Relaxed structures: Sc2ZnSiO6

Shear strain was applied to Sc2ZnSiO6 between [100] and [010]. The strain is the decrease of the right angle between them, in hundredths of a radian. Indices refer to the conventional cell of the ordered crystal (P21/c). Only the atoms relaxed in the strained cells.

Sc2ZnSiO6 (P21/c), +0.75% shear strain between [100] and [010], relaxed in PBEsol (VASP):
{"group": "P-1", "cell": {"a": 4.941, "b": 5.284, "c": 7.318, "alpha": 89.99, "beta": 89.11, "gamma": 89.57}, "sites": [["O", "2i", 0.1345, 0.5583, 0.2735], ["O", "2i", 0.1651, 0.7859, 0.5775], ["O", "2i", 0.2085, 0.8254, 0.9421], ["O", "2i", 0.2925, 0.3249, 0.5584], ["O", "2i", 0.3333, 0.2865, 0.9225], ["O", "2i", 0.3659, 0.059, 0.2266], ["Sc", "2i", 0.0252, 0.0716, 0.7547], ["Sc", "2i", 0.4726, 0.5719, 0.7455], ["Si", "1d", 0.5, 0, 0], ["Si", "1g", 0, 0.5, 0.5], ["Zn", "1c", 0, 0.5, 0], ["Zn", "1f", 0.5, 0, 0.5]]}

Sc2ZnSiO6 (P21/c), +1.5% shear strain between [100] and [010], relaxed in PBEsol (VASP):
{"group": "P-1", "cell": {"a": 4.941, "b": 5.284, "c": 7.318, "alpha": 89.99, "beta": 89.11, "gamma": 89.14}, "sites": [["O", "2i", 0.1348, 0.558, 0.2736], ["O", "2i", 0.1643, 0.7857, 0.5775], ["O", "2i", 0.209, 0.8257, 0.9424], ["O", "2i", 0.293, 0.3246, 0.5586], ["O", "2i", 0.3326, 0.2867, 0.9225], ["O", "2i", 0.3662, 0.0593, 0.2266], ["Sc", "2i", 0.024, 0.0714, 0.7549], ["Sc", "2i", 0.4715, 0.572, 0.7456], ["Si", "1d", 0.5, 0, 0], ["Si", "1g", 0, 0.5, 0.5], ["Zn", "1c", 0, 0.5, 0], ["Zn", "1f", 0.5, 0, 0.5]]}

Sc2ZnSiO6 (P21/c), +2.25% shear strain between [100] and [010], relaxed in PBEsol (VASP):
{"group": "P-1", "cell": {"a": 4.941, "b": 5.284, "c": 7.318, "alpha": 89.98, "beta": 89.11, "gamma": 88.71}, "sites": [["O", "2i", 0.135, 0.5578, 0.2737], ["O", "2i", 0.1635, 0.7855, 0.5775], ["O", "2i", 0.2095, 0.826, 0.9426], ["O", "2i", 0.2935, 0.3244, 0.5588], ["O", "2i", 0.3319, 0.287, 0.9225], ["O", "2i", 0.3664, 0.0597, 0.2266], ["Sc", "2i", 0.0228, 0.0712, 0.755], ["Sc", "2i", 0.4705, 0.5721, 0.7457], ["Si", "1d", 0.5, 0, 0], ["Si", "1g", 0, 0.5, 0.5], ["Zn", "1c", 0, 0.5, 0], ["Zn", "1f", 0.5, 0, 0.5]]}
